Relaxed structures: Ba2P

In Ba2P, one P atom in 8 was replaced by S or Se. All runs used one cell of 24 atoms, in which the atoms and the lattice relaxed.

S substituting for P in Ba2P (Cmce), 1 in 8, relaxed in PBEsol:
{"group": "C2/m", "cell": {"a": 15.592, "b": 9.083, "c": 17.615, "beta": 115.31}, "sites": [["Ba", "4i", 0.1141, 0, 0.3904], ["Ba", "4i", 0.1163, 0.5, 0.3916], ["Ba", "4i", 0.2192, 0.5, 0.1076], ["Ba", "4i", 0.2195, 0, 0.1077], ["Ba", "8j", 0.0308, 0.2504, 0.8925], ["Ba", "8j", 0.1359, 0.2479, 0.6083], ["P", "2a", 0, 0, 0], ["P", "2b", 0, 0.5, 0], ["P", "2c", 0, 0, 0.5], ["P", "4e", 0.25, 0.25, 0], ["P", "4f", 0.25, 0.25, 0.5], ["S", "2d", 0, 0.5, 0.5]]}

S substituting for P in Ba2P (Cmce), 1 in 8, relaxed in r2SCAN:
{"group": "C2/m", "cell": {"a": 15.968, "b": 9.292, "c": 18.008, "beta": 115.23}, "sites": [["Ba", "4i", 0.1149, 0, 0.3919], ["Ba", "4i", 0.1175, 0.5, 0.393], ["Ba", "4i", 0.2177, 0.5, 0.1053], ["Ba", "4i", 0.218, 0, 0.1054], ["Ba", "8j", 0.0323, 0.2503, 0.8949], ["Ba", "8j", 0.1355, 0.2471, 0.607], ["P", "2a", 0, 0, 0], ["P", "2b", 0, 0.5, 0], ["P", "2c", 0, 0, 0.5], ["P", "4e", 0.25, 0.25, 0], ["P", "4f", 0.25, 0.25, 0.5], ["S", "2d", 0, 0.5, 0.5]]}

S substituting for P in Ba2P (Cmce), 1 in 8, relaxed in HSE06:
{"group": "C2/m", "cell": {"a": 15.953, "b": 9.28, "c": 17.92, "beta": 114.99}, "sites": [["Ba", "4i", 0.1156, 0, 0.3921], ["Ba", "4i", 0.1183, 0.5, 0.3931], ["Ba", "4i", 0.2169, 0.5, 0.105], ["Ba", "4i", 0.2172, 0, 0.105], ["Ba", "8j", 0.0332, 0.2504, 0.8953], ["Ba", "8j", 0.135, 0.2467, 0.6069], ["P", "2a", 0, 0, 0], ["P", "2b", 0, 0.5, 0], ["P", "2c", 0, 0, 0.5], ["P", "4e", 0.25, 0.25, 0], ["P", "4f", 0.25, 0.25, 0.5], ["S", "2d", 0, 0.5, 0.5]]}

Se substituting for P in Ba2P (Cmce), 1 in 8, relaxed in PBEsol:
{"group": "C2/m", "cell": {"a": 15.657, "b": 9.124, "c": 17.694, "beta": 115.48}, "sites": [["Ba", "4i", 0.1142, 0, 0.3912], ["Ba", "4i", 0.1186, 0.5, 0.3899], ["Ba", "4i", 0.2189, 0.5, 0.1066], ["Ba", "4i", 0.2195, 0, 0.1071], ["Ba", "8j", 0.0306, 0.2503, 0.8931], ["Ba", "8j", 0.1386, 0.243, 0.6099], ["P", "2a", 0, 0, 0], ["P", "2b", 0, 0.5, 0], ["P", "2c", 0, 0, 0.5], ["P", "4e", 0.25, 0.25, 0], ["P", "4f", 0.25, 0.25, 0.5], ["Se", "2d", 0, 0.5, 0.5]]}
